Relaxed structures: Hf2S

In Hf2S, every Hf atom was replaced by Ti or Zr. Each began in the structure of Hf2S, and the atoms and the lattice relaxed within its symmetry.

Hf2S (P-3m1), relaxed in r2SCAN (VASP):
{"group": "P-3m1", "cell": {"a": 3.42, "c": 5.678}, "sites": [["Hf", "2d", "1/3", "2/3", 0.2935], ["S", "1a", 0, 0, 0]]}

Hf2S (P-3m1), relaxed in PBEsol (VASP):
{"group": "P-3m1", "cell": {"a": 3.414, "c": 5.566}, "sites": [["Hf", "2d", "1/3", "2/3", 0.288], ["S", "1a", 0, 0, 0]]}

Hf2S (P-3m1), relaxed in LDA (GPAW):
{"group": "P-3m1", "cell": {"a": 3.399, "c": 5.51}, "sites": [["Hf", "2d", "1/3", "2/3", 0.2874], ["S", "1a", 0, 0, 0]]}

Hf2S (P-3m1), relaxed in r2SCAN-L (VASP):
{"group": "P-3m1", "cell": {"a": 3.411, "c": 5.735}, "sites": [["Hf", "2d", "1/3", "2/3", 0.2966], ["S", "1a", 0, 0, 0]]}

Hf2S (P-3m1), relaxed in AM05 (SIESTA):
{"group": "P-3m1", "cell": {"a": 3.409, "c": 5.574}, "sites": [["Hf", "2d", "1/3", "2/3", 0.2886], ["S", "1a", 0, 0, 0]]}

Ti2S (P-3m1), relaxed in r2SCAN (VASP):
{"group": "P-3m1", "cell": {"a": 3.285, "c": 5.189}, "sites": [["S", "1a", 0, 0, 0], ["Ti", "2d", "1/3", "2/3", 0.2908]]}

Ti2S (P-3m1), relaxed in r2SCAN-L (VASP):
{"group": "P-3m1", "cell": {"a": 3.268, "c": 5.24}, "sites": [["S", "1a", 0, 0, 0], ["Ti", "2d", "1/3", "2/3", 0.2952]]}

Zr2S (P-3m1), relaxed in LDA (GPAW):
{"group": "P-3m1", "cell": {"a": 3.491, "c": 5.454}, "sites": [["S", "1a", 0, 0, 0], ["Zr", "2d", "1/3", "2/3", 0.2733]]}

Zr2S (P-3m1), relaxed in r2SCAN-L (VASP):
{"group": "P-3m1", "cell": {"a": 3.51, "c": 5.715}, "sites": [["S", "1a", 0, 0, 0], ["Zr", "2d", "1/3", "2/3", 0.2861]]}

Zr2S (P-3m1), relaxed in AM05 (SIESTA):
{"group": "P-3m1", "cell": {"a": 3.51, "c": 5.527}, "sites": [["S", "1a", 0, 0, 0], ["Zr", "2d", "1/3", "2/3", 0.2749]]}

Ti2S (P-3m1), held on the lattice of Hf2S, relaxed in r2SCAN (VASP):
{"group": "P-3m1", "cell": {"a": 3.42, "c": 5.678}, "sites": [["S", "1a", 0, 0, 0], ["Ti", "2d", "1/3", "2/3", 0.2953]]}

Ti2S (P-3m1), held on the lattice of Hf2S, relaxed in PBEsol (VASP):
{"group": "P-3m1", "cell": {"a": 3.413, "c": 5.567}, "sites": [["S", "1a", 0, 0, 0], ["Ti", "2d", "1/3", "2/3", 0.2799]]}

Ti2S (P-3m1), held on the lattice of Hf2S, relaxed in LDA (GPAW):
{"group": "P-3m1", "cell": {"a": 3.398, "c": 5.51}, "sites": [["S", "1a", 0, 0, 0], ["Ti", "2d", "1/3", "2/3", 0.2729]]}

Ti2S (P-3m1), held on the lattice of Hf2S, relaxed in r2SCAN-L (VASP):
{"group": "P-3m1", "cell": {"a": 3.411, "c": 5.735}, "sites": [["S", "1a", 0, 0, 0], ["Ti", "2d", "1/3", "2/3", 0.2995]]}
